Crystal record: Ti4CoIr3Sb4 (P-43m)

This crystal was built from TiCoSb (F-43m) by replacing 75% of the Co by Ir in an ordered pattern.

r2SCAN: meta-GGA DFT (VASP), gave the structure
PBEsol: plane-wave DFT (VASP), relaxed for itself
PET-OMat-S: machine-learned potential, relaxed for itself

Computing times, on virtual CPUs of a shared Intel Xeon server
Method | k-points | One run
r2SCAN (VASP) | 5×5×5 | 2.8 min on 2 CPUs
PBEsol (VASP) | 5×5×5 | 91 s on 1 CPU
mBJ (VASP) | 5×5×5 | 16 min on 1 CPU
PET-OMat-S | n/a | under 1 s on 1 CPU
One run is the wall time to compute the 12-atom cell from scratch, at fixed geometry with those k-points, plus any analysis of its bands, orbitals and charges, which differs between methods.

The properties listed below are for a state with no moment on Co. Spin-orbit coupling is left out of the properties listed below, though the crystal holds Ir.

The crystal is cubic (P-43m). Its primitive cell in POSCAR format:
Ti4CoIr3Sb4
1.0
0 6.0754 0
0 0 6.0754
6.0754 0 0
Ti Ir Co Sb
4 3 1 4
Direct
0.9982 0.0018 0.0018
0.9982 0.4982 0.4982
0.5018 0.0018 0.4982
0.5018 0.4982 0.0018
0.75 0.75 0.75
0.25 0.75 0.25
0.25 0.25 0.75
0.75 0.25 0.25
0.5085 0.4915 0.4915
0.5085 0.0085 0.0085
0.9915 0.4915 0.0085
0.9915 0.0085 0.4915

Property | r2SCAN | PBEsol | PET-OMat-S
Band gap (eV) | 1.13 | 0.88 | n/a
Formation energy (eV/atom) | −0.877 | −0.775 | −0.751
Volume per atom (Å³) | 18.69 | 18.37 | 19.04
Bulk modulus (GPa) | n/a | n/a | 152
Harmonic-mean electron mass (m_e) | 0.707 | 0.644 | n/a
Harmonic-mean hole mass (m_e) | 0.58 | 0.62 | n/a

In r2SCAN the gap is direct in this ordered cell; the valence edge is mainly Ti d; the conduction edge is mainly Ti d. The hybrid HSE06 in the program VASP has no result, as it failed a test of convergence.

At 0 K, PET-OMat-S finds no imaginary vibration at the zone centre. Its r2SCAN energy of mixing from TiCoSb and TiIrSb in the F-43m structure is +13 meV/atom.